Relaxed structures: InBiS2

In InBiS2, every In atom was replaced by Cu, Ag or Hg. Each began in the structure of InBiS2, and the atoms and the lattice relaxed within its symmetry.

CuBiS2 (P3m1), unstable to distortion according to a learned potential, relaxed in rev-vdW-DF2 (VASP):
{"group": "P3m1", "cell": {"a": 3.883, "c": 7.151}, "sites": [["Bi", "1c", "2/3", "1/3", 0.5335], ["Cu", "1b", "1/3", "2/3", 0.9813], ["S", "1b", "1/3", "2/3", 0.3044], ["S", "1c", "2/3", "1/3", 0.9208]]}

AgBiS2 (P3m1), unstable to distortion according to a learned potential, relaxed in rev-vdW-DF2 (VASP):
{"group": "P3m1", "cell": {"a": 4.619, "c": 6.022}, "sites": [["Ag", "1b", "1/3", "2/3", 0.9685], ["Bi", "1c", "2/3", "1/3", 0.4767], ["S", "1b", "1/3", "2/3", 0.3979], ["S", "1c", "2/3", "1/3", 0.8968]]}

HgBiS2 (P3m1), unstable to distortion according to a learned potential, relaxed in rev-vdW-DF2 (VASP):
{"group": "P3m1", "cell": {"a": 4.535, "c": 7.037}, "sites": [["Bi", "1c", "2/3", "1/3", 0.5045], ["Hg", "1b", "1/3", "2/3", 0.9796], ["S", "1b", "1/3", "2/3", 0.3728], ["S", "1c", "2/3", "1/3", 0.8832]]}

HgBiS2 (P3m1), held on the lattice of InBiS2, relaxed in rev-vdW-DF2 (VASP):
{"group": "P3m1", "cell": {"a": 4.626, "c": 7.921}, "sites": [["Bi", "1c", "2/3", "1/3", 0.5204], ["Hg", "1b", "1/3", "2/3", 0.9435], ["S", "1b", "1/3", "2/3", 0.4196], ["S", "1c", "2/3", "1/3", 0.8566]]}
